Relaxed structures: Pb2HfTiO6

The crystal structure of Pb2HfTiO6 was changed from P4mm to R3m or Cm. The composition was held, and the atoms and the lattice relaxed within each structure's symmetry.

Pb2HfTiO6 (R3m), relaxed in PBE (VASP):
{"group": "R3m", "cell": {"a": 5.75, "c": 14.283}, "sites": [["Hf", "3a", 0, 0, 0.0115], ["O", "9b", 0.0001, 0.5001, 0.2455], ["O", "9b", 0.1749, 0.3499, 0.0827], ["Pb", "3a", 0, 0, 0.2814], ["Pb", "3a", 0, 0, 0.7778], ["Ti", "3a", 0, 0, 0.5127]]}
